Relaxed structures: Li2Ni3Ga

Biaxial strain was applied to Li2Ni3Ga in the (10-10) plane. Positive strain is tensile. Indices refer to the conventional cell of the ordered crystal (R-3m). On the cubic axes of the simpler crystal in which Ni and Ga aren't told apart, (10-10) is of the type {211}. The atoms and the rest of the lattice relaxed, so that the only stress is the imposed one.

Li2Ni3Ga (R-3m), -1% biaxial strain in the (10-10) plane, relaxed in PBEsol (VASP):
{"group": "C2/m", "cell": {"a": 8.182, "b": 4.701, "c": 4.726, "beta": 124.51}, "sites": [["Ga", "2d", 0, 0.5, 0.5], ["Li", "4i", 0.1205, 0, 0.882], ["Ni", "2b", 0, 0.5, 0], ["Ni", "4f", 0.25, 0.25, 0.5]]}

Li2Ni3Ga (R-3m), +1% biaxial strain in the (10-10) plane, relaxed in PBEsol (VASP):
{"group": "C2/m", "cell": {"a": 8.167, "b": 4.796, "c": 4.783, "beta": 124.89}, "sites": [["Ga", "2d", 0, 0.5, 0.5], ["Li", "4i", 0.1183, 0, 0.3573], ["Ni", "2b", 0, 0.5, 0], ["Ni", "4e", 0.25, 0.25, 0]]}

Li2Ni3Ga (R-3m), +2% biaxial strain in the (10-10) plane, relaxed in PBEsol (VASP):
{"group": "C2/m", "cell": {"a": 8.113, "b": 4.843, "c": 4.811, "beta": 124.57}, "sites": [["Ga", "2d", 0, 0.5, 0.5], ["Li", "4i", 0.1173, 0, 0.3563], ["Ni", "2b", 0, 0.5, 0], ["Ni", "4e", 0.25, 0.25, 0]]}

Li2Ni3Ga (R-3m), +2% biaxial strain in the (10-10) plane, other dimensions held, relaxed in PBEsol (VASP):
{"group": "C2/m", "cell": {"a": 8.224, "b": 4.843, "c": 4.818, "beta": 124.68}, "sites": [["Ga", "2d", 0, 0.5, 0.5], ["Li", "4i", 0.118, 0, 0.3566], ["Ni", "2b", 0, 0.5, 0], ["Ni", "4e", 0.25, 0.25, 0]]}
